Trigonal TiSnPt3Se10 from first principles

TiSnPt3Se10 was modelled from ZrSnPt3Se10 (P3m1; itself made from PtSe2 by substitution) by replacing Zr by Ti.

The geometry is from r2SCAN+rVV10 (our DFT code, 500 eV cutoff) under symmetry constraints. Values from rVV10 (our DFT code) follow a separate relaxation.

Computing times, on virtual CPUs of a shared AMD EPYC server
Method | k-points | One run
r2SCAN+rVV10 (our DFT code) | 9×9×1 | 1.7 min on 2 CPUs
rVV10 (our DFT code) | 9×9×1 | 77 s on 1 CPU
MS-PBEl (VASP) | 9×9×1 | not given
r2SCAN (VASP) | 9×9×1 | not given
HSE06 (our DFT code) | 9×9×1 | 77 s on 8 CPUs
PBEsol+DMFT (w2dynamics) | 10×10×1 | not given
One run is the wall time to compute the 15-atom cell from scratch, at fixed geometry with those k-points, plus any analysis of its bands, orbitals and charges, which differs between methods. DMFT's k-points and times are for primitive cells, which can have fewer atoms, and one run covers its bands and all the iterations of its loop.

Method | Formation energy (eV/atom) | Volume per atom (Å³)
r2SCAN+rVV10 | −0.605 | 22.43
rVV10 | −0.475 | 23.11

It has no band gap in r2SCAN+rVV10. It has none in HSE06 either. Dynamical mean-field theory (PBEsol+DMFT in w2dynamics; U = 3.7 eV and J = 0.57 eV on Ti d; a static U of 3 eV on Se p) describes the paramagnet at 600 K. Such results depend on U and J, and some true Mott insulators stay metals. The paramagnet is a Fermi liquid. It has a mass enhancement of 1.1 and no large unscreened d moment.

The crystal is trigonal (P3m1). Its primitive cell in POSCAR format:
TiSnPt3Se10
1.0
-1.8592 3.2202 0
-1.8592 -3.2202 0
0 0 28.1026
Se Ti Sn Pt
10 1 1 3
Direct
0.6667 0.3333 0.1427
0.3333 0.6667 0.049
0.6667 0.3333 0.3363
0.3333 0.6667 0.2354
0.6667 0.3333 0.5479
0.3333 0.6667 0.4396
0.6667 0.3333 0.7687
0.3333 0.6667 0.6627
0.6667 0.3333 0.9562
0.3333 0.6667 0.8615
0 0 0.3881
0 0 0.6051
0 0 0.0026
0 0 0.1888
0 0 0.8153

Ti has 6 Se at 2.59 to 2.60 Å; Sn has 6 Se at 2.68 to 2.69 Å; Pt has 6 Se at 2.51 to 2.52 Å.